Relaxed structures: AlBN2

Hydrostatic pressure was applied to AlBN2. The atoms and the lattice relaxed at each pressure.

AlBN2 (Pmm2), unstable to distortion according to a learned potential, relaxed in r2SCAN+rVV10 (VASP):
{"group": "Pmm2", "cell": {"a": 2.754, "b": 6.252, "c": 4.99}, "sites": [["Al", "1a", 0, 0, 0.9598], ["Al", "1d", 0.5, 0.5, 0.1993], ["B", "1b", 0, 0.5, 0.6911], ["B", "1c", 0.5, 0, 0.4624], ["N", "1a", 0, 0, 0.6014], ["N", "1b", 0, 0.5, 0.4082], ["N", "1c", 0.5, 0, 0.1743], ["N", "1d", 0.5, 0.5, 0.837]]}

AlBN2 (Pmm2), at 2 GPa, relaxed in r2SCAN+rVV10 (VASP):
{"group": "Pmm2", "cell": {"a": 2.746, "b": 5.988, "c": 4.987}, "sites": [["Al", "1a", 0, 0, 0.961], ["Al", "1d", 0.5, 0.5, 0.1974], ["B", "1b", 0, 0.5, 0.6886], ["B", "1c", 0.5, 0, 0.4649], ["N", "1a", 0, 0, 0.6033], ["N", "1b", 0, 0.5, 0.4063], ["N", "1c", 0.5, 0, 0.1766], ["N", "1d", 0.5, 0.5, 0.8352]]}

AlBN2 (Pmm2), at 2 GPa, relaxed in rev-vdW-DF2 (VASP):
{"group": "Pmm2", "cell": {"a": 2.757, "b": 5.953, "c": 5.014}, "sites": [["Al", "1a", 0, 0, 0.9606], ["Al", "1d", 0.5, 0.5, 0.1973], ["B", "1b", 0, 0.5, 0.6887], ["B", "1c", 0.5, 0, 0.4651], ["N", "1a", 0, 0, 0.6024], ["N", "1b", 0, 0.5, 0.4072], ["N", "1c", 0.5, 0, 0.1775], ["N", "1d", 0.5, 0.5, 0.8344]]}

AlBN2 (Pmm2), at 4 GPa, relaxed in r2SCAN+rVV10 (VASP):
{"group": "Pmm2", "cell": {"a": 2.738, "b": 5.802, "c": 4.984}, "sites": [["Al", "1a", 0, 0, 0.9617], ["Al", "1d", 0.5, 0.5, 0.1963], ["B", "1b", 0, 0.5, 0.6868], ["B", "1c", 0.5, 0, 0.4666], ["N", "1a", 0, 0, 0.6046], ["N", "1b", 0, 0.5, 0.4051], ["N", "1c", 0.5, 0, 0.1782], ["N", "1d", 0.5, 0.5, 0.834]]}

AlBN2 (Pmm2), at 4 GPa, relaxed in rev-vdW-DF2 (VASP):
{"group": "Pmm2", "cell": {"a": 2.749, "b": 5.763, "c": 5.011}, "sites": [["Al", "1a", 0, 0, 0.9615], ["Al", "1d", 0.5, 0.5, 0.1959], ["B", "1b", 0, 0.5, 0.6868], ["B", "1c", 0.5, 0, 0.467], ["N", "1a", 0, 0, 0.6039], ["N", "1b", 0, 0.5, 0.4058], ["N", "1c", 0.5, 0, 0.1793], ["N", "1d", 0.5, 0.5, 0.8331]]}

AlBN2 (Pmm2), at 6 GPa, relaxed in rev-vdW-DF2 (VASP):
{"group": "Pmm2", "cell": {"a": 2.741, "b": 5.617, "c": 5.008}, "sites": [["Al", "1a", 0, 0, 0.9619], ["Al", "1d", 0.5, 0.5, 0.195], ["B", "1b", 0, 0.5, 0.6855], ["B", "1c", 0.5, 0, 0.4683], ["N", "1a", 0, 0, 0.6049], ["N", "1b", 0, 0.5, 0.4049], ["N", "1c", 0.5, 0, 0.1805], ["N", "1d", 0.5, 0.5, 0.8323]]}

AlBN2 (Pmm2), at 8 GPa, relaxed in r2SCAN+rVV10 (VASP):
{"group": "Pmm2", "cell": {"a": 2.725, "b": 5.539, "c": 4.978}, "sites": [["Al", "1a", 0, 0, 0.9626], ["Al", "1d", 0.5, 0.5, 0.1945], ["B", "1b", 0, 0.5, 0.6843], ["B", "1c", 0.5, 0, 0.4691], ["N", "1a", 0, 0, 0.6064], ["N", "1b", 0, 0.5, 0.4034], ["N", "1c", 0.5, 0, 0.1805], ["N", "1d", 0.5, 0.5, 0.8325]]}

AlBN2 (Pmm2), at 8 GPa, relaxed in rev-vdW-DF2 (VASP):
{"group": "Pmm2", "cell": {"a": 2.735, "b": 5.498, "c": 5.005}, "sites": [["Al", "1a", 0, 0, 0.9621], ["Al", "1d", 0.5, 0.5, 0.1944], ["B", "1b", 0, 0.5, 0.6845], ["B", "1c", 0.5, 0, 0.4693], ["N", "1a", 0, 0, 0.6056], ["N", "1b", 0, 0.5, 0.4043], ["N", "1c", 0.5, 0, 0.1814], ["N", "1d", 0.5, 0.5, 0.8318]]}
